Relaxed structures: La3Ga4

In La3Ga4, every Ga atom was replaced by Cd or Pb. Each began in the structure of La3Ga4, and the atoms and the lattice relaxed within its symmetry.

La3Ga4 (Immm), relaxed in PBEsol:
{"group": "Immm", "cell": {"a": 4.211, "b": 4.414, "c": 18.947}, "sites": [["Ga", "4i", 0, 0, 0.4349], ["Ga", "4j", 0, 0.5, 0.1388], ["La", "2a", 0, 0, 0], ["La", "4j", 0, 0.5, 0.314]]}

La3Ga4 (Immm), relaxed in HSE06:
{"group": "Immm", "cell": {"a": 4.282, "b": 4.522, "c": 19.179}, "sites": [["Ga", "4i", 0, 0, 0.4351], ["Ga", "4j", 0, 0.5, 0.1386], ["La", "2a", 0, 0, 0], ["La", "4j", 0, 0.5, 0.317]]}

La3Cd4 (Immm), relaxed in PBEsol:
{"group": "Immm", "cell": {"a": 3.465, "b": 5.015, "c": 21.628}, "sites": [["Cd", "4i", 0, 0, 0.433], ["Cd", "4j", 0, 0.5, 0.3608], ["La", "2a", 0, 0, 0], ["La", "4j", 0, 0.5, 0.1985]]}

La3Cd4 (Immm), relaxed in HSE06:
{"group": "Immm", "cell": {"a": 3.734, "b": 5.048, "c": 21.757}, "sites": [["Cd", "4i", 0, 0, 0.4333], ["Cd", "4j", 0, 0.5, 0.3605], ["La", "2a", 0, 0, 0], ["La", "4j", 0, 0.5, 0.1971]]}

La3Pb4 (Immm), unstable to distortion according to a learned potential, relaxed in PBEsol:
{"group": "Immm", "cell": {"a": 4.522, "b": 4.706, "c": 21.591}, "sites": [["La", "2a", 0, 0, 0], ["La", "4j", 0, 0.5, 0.3191], ["Pb", "4i", 0, 0, 0.4312], ["Pb", "4j", 0, 0.5, 0.1677]]}

La3Pb4 (Immm), unstable to distortion according to a learned potential, relaxed in HSE06:
{"group": "Immm", "cell": {"a": 4.508, "b": 4.812, "c": 21.872}, "sites": [["La", "2a", 0, 0, 0], ["La", "4j", 0, 0.5, 0.3202], ["Pb", "4i", 0, 0, 0.4309], ["Pb", "4j", 0, 0.5, 0.1684]]}

La3Cd4 (Immm), held on the lattice of La3Ga4, relaxed in r2SCAN:
{"group": "Immm", "cell": {"a": 4.255, "b": 4.538, "c": 19.096}, "sites": [["Cd", "4i", 0, 0, 0.4325], ["Cd", "4j", 0, 0.5, 0.1483], ["La", "2a", 0, 0, 0], ["La", "4j", 0, 0.5, 0.3085]]}

La3Cd4 (Immm), held on the lattice of La3Ga4, relaxed in PBEsol:
{"group": "Immm", "cell": {"a": 4.211, "b": 4.414, "c": 18.947}, "sites": [["Cd", "4i", 0, 0, 0.4325], ["Cd", "4j", 0, 0.5, 0.1478], ["La", "2a", 0, 0, 0], ["La", "4j", 0, 0.5, 0.3063]]}

La3Cd4 (Immm), held on the lattice of La3Ga4, relaxed in HSE06:
{"group": "Immm", "cell": {"a": 4.282, "b": 4.522, "c": 19.177}, "sites": [["Cd", "4i", 0, 0, 0.4326], ["Cd", "4j", 0, 0.5, 0.1483], ["La", "2a", 0, 0, 0], ["La", "4j", 0, 0.5, 0.3084]]}
